Relaxed structures: Ti5Ta3C4

One point defect at a time was put into Ti5Ta3C4: C vacancy (next to 1 Ta and 5 Ti); Ta vacancy (site 1 of 3). The perfect cell has 24 atoms. Its lattice was held, and the atoms relaxed.

Ti5Ta3C4 (Cm), relaxed in r2SCAN:
{"group": "Cm", "cell": {"a": 10.535, "b": 6.127, "c": 6.096, "beta": 125.22}, "sites": [["C", "2a", 0.3737, 0.5, 0.1225], ["C", "2a", 0.3754, 0.5, 0.6265], ["C", "4b", 0.1241, 0.2511, 0.1215], ["Ta", "2a", 0.1227, 0, 0.8762], ["Ta", "2a", 0.1234, 0, 0.3735], ["Ta", "2a", 0.1275, 0.5, 0.373], ["Ti", "2a", 0.1304, 0.5, 0.8876], ["Ti", "4b", 0.373, 0.2571, 0.3716], ["Ti", "4b", 0.3763, 0.257, 0.8772]]}

Ti5Ta3C4 (Cm), relaxed in PBEsol:
{"group": "Cm", "cell": {"a": 10.453, "b": 6.091, "c": 6.059, "beta": 125.28}, "sites": [["C", "2a", 0.3735, 0.5, 0.1223], ["C", "2a", 0.3754, 0.5, 0.6264], ["C", "4b", 0.1243, 0.2511, 0.1217], ["Ta", "2a", 0.124, 0, 0.8764], ["Ta", "2a", 0.1242, 0, 0.3741], ["Ta", "2a", 0.1264, 0.5, 0.3726], ["Ti", "2a", 0.1294, 0.5, 0.8869], ["Ti", "4b", 0.3729, 0.2579, 0.3718], ["Ti", "4b", 0.3764, 0.2572, 0.877]]}

Ti5Ta3C4 (Cm), relaxed in r2SCAN+SOC:
{"group": "Cm", "cell": {"a": 10.529, "b": 6.126, "c": 6.096, "beta": 125.23}, "sites": [["C", "2a", 0.3737, 0.5, 0.1225], ["C", "2a", 0.3754, 0.5, 0.6264], ["C", "4b", 0.1241, 0.2511, 0.1215], ["Ta", "2a", 0.1228, 0, 0.8764], ["Ta", "2a", 0.1236, 0, 0.3736], ["Ta", "2a", 0.1274, 0.5, 0.3728], ["Ti", "2a", 0.1303, 0.5, 0.8876], ["Ti", "4b", 0.3732, 0.2572, 0.3718], ["Ti", "4b", 0.3761, 0.2569, 0.877]]}

A neutral C vacancy (next to 1 Ta and 5 Ti) in Ti5Ta3C4 (Cm), 24-atom cell, relaxed in r2SCAN:
23
Lattice="1.7537 -3.0634 4.9797 1.7537 3.0634 4.9797 -10.5348 0 0.0044" pbc="T T T"
Ti -7.01 0 0.513
Ta -1.761 0 0.656
C -0.006 0 1.88
Ti -6.106 -1.59 3.116
Ti -0.917 -1.508 3.131
Ta -3.517 0 3.056
Ti -0.917 1.508 3.131
Ti -6.106 1.59 3.116
Ta -8.879 0 3.168
C -4.372 -1.545 4.354
C 0.84 -1.527 4.398
C -4.372 1.545 4.354
C 0.84 1.527 4.398
Ti -7.927 -1.587 5.603
Ti -2.617 -1.509 5.593
Ta -5.189 0 5.561
Ti 0.04 0 5.648
Ti -2.617 1.509 5.593
Ti -7.927 1.587 5.603
C -3.499 0 6.82
Ta -7.054 0 8.135
Ta -1.744 0 8.067
C -5.269 0 9.341

A neutral C vacancy (next to 1 Ta and 5 Ti) in Ti5Ta3C4 (Cm), 24-atom cell, relaxed in PBEsol:
23
Lattice="1.7347 -3.0454 4.944 1.7347 3.0454 4.944 -10.4534 0 0.0159" pbc="T T T"
Ti -6.957 0 0.54
Ta -1.763 0 0.628
C -0.019 0 1.849
Ti -6.053 -1.582 3.114
Ti -0.91 -1.501 3.087
Ta -8.804 0 3.137
Ta -3.473 0 3.064
Ti -0.91 1.501 3.087
Ti -6.053 1.582 3.114
C -4.339 -1.534 4.347
C 0.823 -1.517 4.348
C -4.339 1.534 4.347
C 0.823 1.517 4.348
Ti -7.88 -1.578 5.56
Ti -2.606 -1.508 5.584
Ta -5.164 0 5.55
Ti 0.01 0 5.58
Ti -2.606 1.508 5.584
Ti -7.88 1.578 5.56
C -3.465 0 6.797
Ta -1.727 0 8.042
Ta -7.007 0 8.066
C -5.236 0 9.284

A neutral C vacancy (next to 1 Ta and 5 Ti) in Ti5Ta3C4 (Cm), 24-atom cell, relaxed in r2SCAN+SOC:
23
Lattice="1.7513 -3.0628 4.978 1.7513 3.0628 4.978 -10.5292 0 0.0076" pbc="T T T"
Ti -7.005 0 0.512
Ta -1.759 0 0.658
C -0.005 0 1.883
Ti -6.106 -1.59 3.115
Ti -0.92 -1.504 3.134
Ta -3.522 0 3.051
Ti -0.92 1.504 3.134
Ti -6.106 1.59 3.115
Ta -8.873 0 3.173
C -4.371 -1.545 4.352
C 0.838 -1.527 4.399
C -4.371 1.545 4.352
C 0.838 1.527 4.399
Ti -7.922 -1.588 5.607
Ti -2.614 -1.505 5.59
Ta -5.189 0 5.557
Ti -2.614 1.505 5.59
Ti -7.922 1.588 5.607
Ti 0.043 0 5.653
C -3.503 0 6.817
Ta -7.055 0 8.138
Ta -1.746 0 8.062
C -5.269 0 9.339

A neutral Ta vacancy (site 1 of 3) in Ti5Ta3C4 (Cm), 24-atom cell, relaxed in r2SCAN:
23
Lattice="1.7537 -3.0634 4.9797 1.7537 3.0634 4.9797 -10.5348 0 0.0044" pbc="T T T"
Ti -7.091 0 0.628
Ta -1.696 0 0.583
C -0.05 0 1.869
Ta -8.844 0 3.123
Ti -6.072 -1.581 3.161
Ti -0.915 -1.447 3.152
Ti -0.915 1.447 3.152
Ti -6.072 1.581 3.161
C -4.399 -1.557 4.395
C 0.861 -1.537 4.351
C -1.719 0 4.384
C 0.861 1.537 4.351
C -4.399 1.557 4.395
Ti -2.663 -1.431 5.523
Ti 0.022 0 5.545
Ti -2.663 1.431 5.523
Ti -7.924 -1.581 5.586
Ta -5.181 0 5.557
Ti -7.924 1.581 5.586
C -3.467 0 6.856
Ta -7.002 0 8.088
Ta -1.815 0 8.179
C -5.264 0 9.338

A neutral Ta vacancy (site 1 of 3) in Ti5Ta3C4 (Cm), 24-atom cell, relaxed in PBEsol:
23
Lattice="1.7347 -3.0454 4.944 1.7347 3.0454 4.944 -10.4534 0 0.0159" pbc="T T T"
Ti -7.03 0 0.626
Ta -1.7 0 0.591
C -0.042 0 1.859
Ti -6.029 -1.572 3.141
Ti -0.912 -1.438 3.131
Ta -8.764 0 3.114
Ti -0.912 1.438 3.131
Ti -6.029 1.572 3.141
C 0.847 -1.527 4.323
C 0.847 1.527 4.323
C -4.363 -1.542 4.363
C -1.723 0 4.352
C -4.363 1.542 4.363
Ti -2.645 -1.426 5.502
Ta -5.16 0 5.525
Ti 0.019 0 5.509
Ti -2.645 1.426 5.502
Ti -7.869 -1.574 5.557
Ti -7.869 1.574 5.557
C -3.456 0 6.813
Ta -6.967 0 8.04
Ta -1.796 0 8.117
C -5.231 0 9.278

A neutral Ta vacancy (site 1 of 3) in Ti5Ta3C4 (Cm), 24-atom cell, relaxed in r2SCAN+SOC:
23
Lattice="1.7513 -3.0628 4.978 1.7513 3.0628 4.978 -10.5292 0 0.0076" pbc="T T T"
Ti -7.087 0 0.631
Ta -1.697 0 0.581
C -0.052 0 1.868
Ta -8.841 0 3.125
Ti -6.07 -1.58 3.162
Ti -0.916 -1.446 3.151
Ti -0.916 1.446 3.151
Ti -6.07 1.58 3.162
C 0.859 -1.537 4.349
C 0.859 1.537 4.349
C -4.398 -1.557 4.397
C -1.72 0 4.383
C -4.398 1.557 4.397
Ti -2.661 -1.431 5.524
Ti 0.021 0 5.543
Ti -2.661 1.431 5.524
Ti -7.922 -1.582 5.587
Ta -5.178 0 5.558
Ti -7.922 1.582 5.587
C -3.467 0 6.856
Ta -7.002 0 8.089
Ta -1.816 0 8.179
C -5.264 0 9.337
